Computed properties of SrMg4S5 (C2/m)

SrMg4S5 was derived from SrCa4S5 (C2/m) by replacing Ca by Mg.

Method
r2SCAN: meta-GGA DFT (our DFT code), gave the structure
HSE06: hybrid DFT (VASP), at the r2SCAN geometry
PBEsol: plane-wave DFT (our DFT code), relaxed for itself
BLYP: plane-wave DFT (VASP), at the r2SCAN geometry

Computing times, on virtual CPUs of a shared Intel Xeon server
Method | k-points | One run
r2SCAN (our DFT code) | 6×6×6 | 2.1 min on 2 CPUs
PBEsol (our DFT code) | 6×6×6 | 3.8 min on 1 CPU
BLYP (VASP) | 6×6×6 | not given
HSE06 (VASP) | 3×3×3 | not given
One run is the wall time to compute the 10-atom cell from scratch, at fixed geometry with those k-points, plus any analysis of its bands, orbitals and charges, which differs between methods.

The formation energy's elemental references include the S8 molecule.

Structure
{"space_group": "C2/m (No. 12)", "abc_angstrom": [12.598, 3.793, 9.411], "angles": [90, 119.3, 90], "sites": [["S", "2c", 0, 0, 0.5], ["S", "4i", 0.2094, 0, 0.3179], ["S", "4i", 0.3908, 0, 0.1192], ["Mg", "4i", 0.1947, 0, 0.7849], ["Mg", "4i", 0.4021, 0, 0.5962], ["Sr", "2a", 0, 0, 0]]}

Sr has 6 S at 2.86 to 2.87 Å; Mg has 6 S at 2.55 to 2.90 Å.

Properties
Property | Method and value
Band gap (eV) | r2SCAN gives 3.67, HSE06 gives 4.12, PBEsol gives 3.01, BLYP gives 3.17
Formation energy (eV/atom) | r2SCAN gives −1.790, PBEsol gives −1.589
Volume per atom (Å³) | r2SCAN gives 19.61, PBEsol gives 19.21
Mean static permittivity | r2SCAN gives 18.5, PBEsol gives 17.5
Harmonic-mean electron mass (m_e) | r2SCAN gives 0.517
Harmonic-mean hole mass (m_e) | r2SCAN gives 0.55
Long-wavelength refractive index | r2SCAN gives 2.21, PBEsol gives 2.36

In r2SCAN the gap is indirect; the valence edge is mainly S p; the conduction edge is mainly Sr d.

Stability
At 0 K, r2SCAN finds no imaginary vibration at the zone centre.